Relaxed structures: GeSi2N4

In GeSi2N4, one Si atom in 8 (site 1 of 2) was replaced by V or Ga. All runs used one cell of 28 atoms, in which the atoms and the lattice relaxed.

V substituting for Si (site 1 of 2) in GeSi2N4 (Cc), 1 in 8, spin-polarized, relaxed in PBE:
28
Lattice="6.6649 0.0109 -0.0062 -0.0033 -4.7178 -4.7084 0.0123 4.7188 -4.7094" pbc="T T T"
V 4.17 -1.178 -8.195
N 5.248 0.095 -7.356
N 3.026 -2.144 -7.003
N 1.533 0.328 -7.013
N 0.191 -2.455 -6.782
N 3.585 2.278 -6.777
Ge 0.049 -0.616 -6.449
Si 5.805 -3.534 -5.874
Si 2.531 1.181 -5.873
Si 0.044 2.956 -5.352
Si 3.309 -1.768 -5.3
N 3.51 -0.026 -5.047
N 4.771 -2.637 -4.717
N 6.506 -0.336 -4.656
N 1.48 2.078 -4.725
N 3.129 4.443 -4.696
N 5.293 2.415 -4.5
N 1.883 -2.249 -4.393
Ge 1.629 -4.067 -4.12
Ge 5.021 0.611 -4.136
Si 0.832 -1.171 -3.513
Si 5.019 -2.916 -2.963
Si 1.629 1.736 -2.961
N 1.814 0.014 -2.702
N 6.465 -2.038 -2.387
N 4.816 0.34 -2.315
Ge 3.318 -0.605 -1.791
N 0.148 -0.02 -0.334
